Relaxed structures: PaBr4

In PaBr4, every Br atom was replaced by Cl or I. Each began in the structure of PaBr4, and the atoms and the lattice relaxed within its symmetry.

PaBr4 (I41/amd), spin-polarized, relaxed in r2SCAN:
{"group": "I4_1/amd", "origin": 2, "cell": {"a": 8.889, "c": 8.142}, "sites": [["Br", "16h", 0, 0.062, 0.6972], ["Pa", "4b", 0, 0.25, 0.375]]}

PaCl4 (I41/amd), spin-polarized, relaxed in r2SCAN:
{"group": "I4_1/amd", "origin": 2, "cell": {"a": 8.415, "c": 7.639}, "sites": [["Cl", "16h", 0, 0.062, 0.6966], ["Pa", "4b", 0, 0.25, 0.375]]}

PaCl4 (I41/amd), held on the lattice of PaBr4, spin-polarized, relaxed in PBEsol:
{"group": "I4_1/amd", "origin": 2, "cell": {"a": 8.762, "c": 7.923}, "sites": [["Cl", "16h", 0, 0.0557, 0.6841], ["Pa", "4b", 0, 0.25, 0.375]]}

PaCl4 (I41/amd), held on the lattice of PaBr4, spin-polarized, relaxed in r2SCAN:
{"group": "I4_1/amd", "origin": 2, "cell": {"a": 8.889, "c": 8.142}, "sites": [["Cl", "16h", 0, 0.051, 0.6851], ["Pa", "4b", 0, 0.25, 0.375]]}
